Magnetic moments of Zn2MnO4 (P4122)

The starting structure is that of Zn2TiO4 (P4122), with Ti replaced by Mn.

VASP relaxed the atoms and the lattice in PBE+U, with PBE PAW potentials (O, Mn_pv, Zn), a 520 eV cutoff, Gaussian smearing of 0.05 eV, U = 3.9 eV on Mn d and 4×4×3 k-points along the computed cell's own vectors. r2SCAN was run once at that geometry, with no U, from the same starting spins. The spins are collinear and spin–orbit coupling is left out, so no moment has an orbital part. An atom's moment is the part within a sphere round it, so the atoms' moments needn't add up to the cell's. In a test, such moments on V to Ni lay typically 0.2 to 0.4 μB from measured ordered moments. In a test, a search of spin orders like the one below ended with antiparallel spins for three in four known antiferromagnets, and with parallel ones for seven in eight ferromagnets.

Computing times, on virtual CPUs of a shared server
Method | k-points | Work | Runs | Total CPU time
PBE+U (VASP) | 4×4×3 | 1 cell of 28 atoms, relaxed | 4 | 2 h
r2SCAN (VASP) | 4×4×3 | 1 cell of 28 atoms, fixed geometry | 1 | 53 min
A total includes any relaxation, mostly from another method's geometry, and further runs for band edges, spin states, other properties or references, whose cells and meshes can differ.

The PBE+U formation energy is against the pure elements, each relaxed by the same method but with no U on Mn. It includes the fitted corrections of Wang et al. (2021) that the Materials Project uses: −0.687 eV for each O and −1.668 eV for each Mn. In a test on known compounds, such values lay typically 0.05 eV per atom from measured enthalpies, and over 0.18 in one case of ten. It doesn't show whether the crystal is stable against other compounds.

The crystal is tetragonal, P4122 (No. 91), with a = 6.021 Å, c = 8.378 Å. These and the sites are of the conventional cell, and the computed one has 28 atoms.

Element | Site | Position | Spin moment in PBE+U (μB) | Spin moment in r2SCAN (μB)
O | 8d | 0.2707, 0.0310, 0.0016 | −0.04 | 0.00
O | 8d | 0.5172, 0.2683, 0.2313 | −0.07 | −0.02
Mn | 4b | 1/2, 0.2526, 0 | 3.18 | 2.94
Zn | 4c | 0.2502, 0.2502, 0.3750 | 0.00 | 0.01
Zn | 4a | 0, 0.2444, 0 | 0.01 | 0.02

Property | Method and value
Net spin moment of the 28-atom cell | PBE+U gives 12.00 μB, r2SCAN gives 12.00 μB
Formation energy | PBE+U gives −1.822 eV/atom
Volume | PBE+U gives 10.85 Å³ per atom

In PBE+U the state given has parallel spins, and a gap at the computed k-points. Its spins started with sizes of 5 μB on Mn. The crystal was first relaxed from a start with parallel spins, and two other patterns of signs were then tried at that geometry. The first state is the one given. The nearest other had antiparallel spins that don't cancel, with a net moment of 6.00 μB for this cell, and lay 10 meV per atom of Mn above it. So small a difference leaves the true order open. The relaxation kept the symmetry of the atoms and their starting spins. Any distortions of under 0.02 Å were then averaged out.